Relaxed structures: Sc2AsS

In Sc2AsS, a fraction x of the As atoms was replaced by P. Every composition used one cell of 12 atoms with 3 of these sites, and the atoms and the lattice relaxed.

Sc2AsS (C2/m), relaxed in r2SCAN (our DFT code):
{"group": "C2/m", "cell": {"a": 6.553, "b": 3.785, "c": 6.544, "beta": 109.47}, "sites": [["As", "2a", 0, 0, 0], ["S", "2d", 0, 0.5, 0.5], ["Sc", "4i", 0.2496, 0, 0.7487]]}

Sc2AsS (C2/m), relaxed in PBEsol (our DFT code):
{"group": "C2/m", "cell": {"a": 6.475, "b": 3.739, "c": 6.463, "beta": 109.48}, "sites": [["As", "2a", 0, 0, 0], ["S", "2d", 0, 0.5, 0.5], ["Sc", "4i", 0.2485, 0, 0.7453]]}

Sc2AsS (C2/m), relaxed in r2SCAN-L (VASP):
{"group": "C2/m", "cell": {"a": 6.549, "b": 3.78, "c": 6.535, "beta": 109.46}, "sites": [["As", "2a", 0, 0, 0], ["S", "2d", 0, 0.5, 0.5], ["Sc", "4i", 0.2495, 0, 0.7481]]}

Sc2AsS (C2/m), relaxed in HSE06 (our DFT code):
{"group": "C2/m", "cell": {"a": 6.534, "b": 3.775, "c": 6.521, "beta": 109.49}, "sites": [["As", "2a", 0, 0, 0], ["S", "2d", 0, 0.5, 0.5], ["Sc", "4i", 0.2494, 0, 0.7482]]}

Sc6As2PS3 (C2/m), relaxed in PBEsol (our DFT code):
{"group": "C2/m", "cell": {"a": 6.445, "b": 11.161, "c": 6.433, "beta": 109.5}, "sites": [["As", "4g", 0, 0.3334, 0], ["P", "2a", 0, 0, 0], ["S", "2d", 0, 0.5, 0.5], ["S", "4h", 0, 0.1682, 0.5], ["Sc", "4i", 0.2422, 0, 0.7502], ["Sc", "8j", 0.2463, 0.1628, 0.2505]]}

Sc6As2PS3 (C2/m), relaxed in r2SCAN-L (VASP):
{"group": "C2/m", "cell": {"a": 6.514, "b": 11.283, "c": 6.506, "beta": 109.5}, "sites": [["As", "4g", 0, 0.3334, 0], ["P", "2a", 0, 0, 0], ["S", "2d", 0, 0.5, 0.5], ["S", "4h", 0, 0.1679, 0.5], ["Sc", "4i", 0.2426, 0, 0.7531], ["Sc", "8j", 0.2453, 0.1626, 0.2479]]}

Sc6As2PS3 (C2/m), relaxed in HSE06 (our DFT code):
{"group": "C2/m", "cell": {"a": 6.502, "b": 11.264, "c": 6.494, "beta": 109.52}, "sites": [["As", "4g", 0, 0.3333, 0], ["P", "2a", 0, 0, 0], ["S", "2d", 0, 0.5, 0.5], ["S", "4h", 0, 0.1678, 0.5], ["Sc", "4i", 0.2427, 0, 0.7536], ["Sc", "8j", 0.2453, 0.1625, 0.2477]]}

Sc6AsP2S3 (C2/m), relaxed in PBEsol (our DFT code):
{"group": "C2/m", "cell": {"a": 6.408, "b": 11.098, "c": 6.408, "beta": 109.47}, "sites": [["As", "2a", 0, 0, 0], ["P", "4g", 0, 0.3332, 0], ["S", "2d", 0, 0.5, 0.5], ["S", "4h", 0, 0.1651, 0.5], ["Sc", "4i", 0.2418, 0.5, 0.2467], ["Sc", "8j", 0.2475, 0.3296, 0.7537]]}

Sc6AsP2S3 (C2/m), relaxed in r2SCAN-L (VASP):
{"group": "C2/m", "cell": {"a": 6.473, "b": 11.214, "c": 6.484, "beta": 109.46}, "sites": [["As", "2a", 0, 0, 0], ["P", "4g", 0, 0.3334, 0], ["S", "2d", 0, 0.5, 0.5], ["S", "4h", 0, 0.1654, 0.5], ["Sc", "4i", 0.2409, 0.5, 0.2443], ["Sc", "8j", 0.2483, 0.3294, 0.7568]]}

Sc6AsP2S3 (C2/m), relaxed in HSE06 (our DFT code):
{"group": "C2/m", "cell": {"a": 6.462, "b": 11.197, "c": 6.473, "beta": 109.47}, "sites": [["As", "2a", 0, 0, 0], ["P", "4g", 0, 0.3333, 0], ["S", "2d", 0, 0.5, 0.5], ["S", "4h", 0, 0.1654, 0.5], ["Sc", "4i", 0.2407, 0.5, 0.2438], ["Sc", "8j", 0.2483, 0.3295, 0.7571]]}

Sc2PS (C2/m), relaxed in r2SCAN (our DFT code):
{"group": "C2/m", "cell": {"a": 6.44, "b": 3.721, "c": 6.477, "beta": 109.35}, "sites": [["P", "2a", 0, 0, 0], ["S", "2d", 0, 0.5, 0.5], ["Sc", "4i", 0.2468, 0.5, 0.2398]]}

Sc2PS (C2/m), relaxed in PBEsol (our DFT code):
{"group": "C2/m", "cell": {"a": 6.366, "b": 3.677, "c": 6.388, "beta": 109.39}, "sites": [["P", "2a", 0, 0, 0], ["S", "2d", 0, 0.5, 0.5], ["Sc", "4i", 0.2477, 0.5, 0.2427]]}

Sc2PS (C2/m), relaxed in r2SCAN-L (VASP):
{"group": "C2/m", "cell": {"a": 6.428, "b": 3.714, "c": 6.463, "beta": 109.34}, "sites": [["P", "2a", 0, 0, 0], ["S", "2d", 0, 0.5, 0.5], ["Sc", "4i", 0.2463, 0.5, 0.2396]]}

Sc2PS (C2/m), relaxed in HSE06 (our DFT code):
{"group": "C2/m", "cell": {"a": 6.416, "b": 3.709, "c": 6.456, "beta": 109.35}, "sites": [["P", "2a", 0, 0, 0], ["S", "2d", 0, 0.5, 0.5], ["Sc", "4i", 0.2465, 0.5, 0.2392]]}
